Relaxed structures: Cr3Si

The amount of Zn in Cr3Si was varied, by putting it in place of one Si atom in cells of 32 and 16 atoms. In each cell the atoms and the lattice relaxed.

Zn substituting for Si in Cr3Si (Pm-3n), 12.5% Zn, relaxed in r2SCAN (VASP):
{"group": "Im-3", "cell": {"a": 8.957}, "sites": [["Cr", "24g", 0, 0.2502, 0.3741], ["Cr", "24g", 0, 0.2519, 0.1264], ["Si", "6b", 0, 0, 0.5], ["Si", "8c", 0.25, 0.25, 0.25], ["Zn", "2a", 0, 0, 0]]}

Zn substituting for Si in Cr3Si (Pm-3n), 12.5% Zn, relaxed in PBEsol (GPAW):
{"group": "Im-3", "cell": {"a": 8.954}, "sites": [["Cr", "24g", 0, 0.2502, 0.3745], ["Cr", "24g", 0, 0.2518, 0.1258], ["Si", "6b", 0, 0, 0.5], ["Si", "8c", 0.25, 0.25, 0.25], ["Zn", "2a", 0, 0, 0]]}

Zn substituting for Si in Cr3Si (Pm-3n), 25% Zn, relaxed in r2SCAN (VASP):
{"group": "Fm-3", "cell": {"a": 8.97}, "sites": [["Cr", "48h", 0, 0.2485, 0.1264], ["Si", "4a", 0, 0, 0], ["Si", "8c", 0.25, 0.25, 0.25], ["Zn", "4b", 0, 0, 0.5]]}

Zn substituting for Si in Cr3Si (Pm-3n), 25% Zn, relaxed in PBEsol (GPAW):
{"group": "Fm-3", "cell": {"a": 8.965}, "sites": [["Cr", "48h", 0, 0.2486, 0.1258], ["Si", "4a", 0, 0, 0], ["Si", "8c", 0.25, 0.25, 0.25], ["Zn", "4b", 0, 0, 0.5]]}
